Relaxed structures: Ti3NbCN3

The amount of O in Ti3NbCN3 was varied, by putting it in place of one N atom (site 2 of 3) in cells of 32 and 16 atoms. In each cell the atoms and the lattice relaxed.

Ti3NbCN3 (R3m), relaxed in r2SCAN (VASP):
{"group": "R3m", "cell": {"a": 3.041, "c": 29.945}, "sites": [["C", "3a", 0, 0, 0.6224], ["N", "3a", 0, 0, 0.1257], ["N", "3a", 0, 0, 0.3786], ["N", "3a", 0, 0, 0.8731], ["Nb", "3a", 0, 0, 0.999], ["Ti", "3a", 0, 0, 0.2497], ["Ti", "3a", 0, 0, 0.4991], ["Ti", "3a", 0, 0, 0.7523]]}

O substituting for N (site 2 of 3) in Ti3NbCN3 (R3m), 8.33% O, relaxed in PBE (VASP):
{"group": "R3m", "cell": {"a": 6.107, "c": 29.957}, "sites": [["C", "3a", 0, 0, 0.8771], ["C", "9b", 0.0001, 0.5, 0.8774], ["N", "3a", 0, 0, 0.1225], ["N", "3a", 0, 0, 0.626], ["N", "9b", 0.0006, 0.5003, 0.3742], ["N", "9b", 0.0022, 0.5011, 0.1211], ["N", "9b", 0.1675, 0.3349, 0.9606], ["Nb", "3a", 0, 0, 0.5009], ["Nb", "9b", 0.1674, 0.3347, 0.8341], ["O", "3a", 0, 0, 0.3746], ["Ti", "3a", 0, 0, 0.0006], ["Ti", "3a", 0, 0, 0.2505], ["Ti", "3a", 0, 0, 0.748], ["Ti", "9b", 0.0007, 0.5003, 0.2506], ["Ti", "9b", 0.0177, 0.5088, 0.7487], ["Ti", "9b", 0.1739, 0.3479, 0.3332]]}

O substituting for N (site 2 of 3) in Ti3NbCN3 (R3m), 16.7% O, relaxed in PBE (VASP):
16
Lattice="-1.5279 -2.6465 0 1.5279 -2.6465 0 0 1.7643 19.9993" pbc="T T T"
Nb 0 0 0.003
C 0 -3.529 1.297
Ti 0 -1.764 2.508
N 0 0 3.797
Ti 0 -3.529 4.905
O 0 -1.764 6.222
Ti 0 0 7.588
N 0 -3.529 8.63
Nb 0 -1.764 10.024
C 0 0 11.333
Ti 0 -3.529 12.549
N 0 -1.764 13.804
Ti 0 0 15.029
N 0 -3.529 16.232
Ti 0 -1.764 17.431
N 0 0 18.644

O substituting for N (site 2 of 3) in Ti3NbCN3 (R3m), 16.7% O, relaxed in r2SCAN (VASP):
16
Lattice="-1.5245 -2.6405 0 1.5245 -2.6405 0 0 1.7603 19.9535" pbc="T T T"
Nb 0 0 0.01
C 0 -3.521 1.304
Ti 0 -1.76 2.505
N 0 0 3.8
Ti 0 -3.521 4.908
O 0 -1.76 6.209
Ti 0 0 7.56
N 0 -3.521 8.591
Nb 0 -1.76 9.997
C 0 0 11.307
Ti 0 -3.521 12.511
N 0 -1.76 13.772
Ti 0 0 14.995
N 0 -3.521 16.193
Ti 0 -1.76 17.391
N 0 0 18.597
